Computed properties of BaCr2SnO6 (P4/mmm)

BaCr2SnO6 was modelled from SrTi2HfO6 (P4/mmm; itself made from LaAlO3 by substitution) by replacing Hf by Sn, then replacing Sr by Ba, then replacing Ti by Cr.

PBEsol: plane-wave DFT (VASP), gave the structure
PET-OMat-S: machine-learned potential, relaxed for itself

Computing times, on virtual CPUs of a shared server
Method | k-points | One run
PBEsol (VASP) | 9×9×4 | 3.5 min on 4 CPUs
PET-OMat-S | n/a | under 1 s on 1 CPU
One run is the wall time to compute the 10-atom cell from scratch, at fixed geometry with those k-points, plus any analysis of its bands, orbitals and charges, which differs between methods.

A machine-learned potential finds that this structure, once disturbed, distorts and gains at least 187 meV per atom. The density of states is a broadened average over interpolated bands, and can be 20% or more from the value at the Fermi level itself. PBEsol often misses the gap of magnetic compounds like this one. The spins were started parallel, and another order may lie lower.

{"space_group": "P4/mmm (No. 123)", "abc_angstrom": [3.874, 3.874, 7.553], "angles": [90, 90, 90], "sites": [["O", "4i", 0, 0.5, 0.2632], ["O", "1a", 0, 0, 0], ["O", "1b", 0, 0, 0.5], ["Cr", "2g", 0, 0, 0.2542], ["Ba", "1c", 0.5, 0.5, 0], ["Sn", "1d", 0.5, 0.5, 0.5]]}

Formation energy (eV/atom): PBEsol gives −2.004
Spin moment per atom (μB): PBEsol gives 0.40
Volume per atom (Å³): PBEsol gives 11.33, PET-OMat-S gives 12.12
Bulk modulus (GPa): PET-OMat-S gives 150
Density of states at E_F (states/eV per atom): PBEsol gives 0.50

It has no band gap in PBEsol, and the states at the Fermi level are mainly Cr d and O p.

At 0 K, PET-OMat-S finds it unstable, with imaginary vibration at the zone centre (down to 157i cm⁻¹).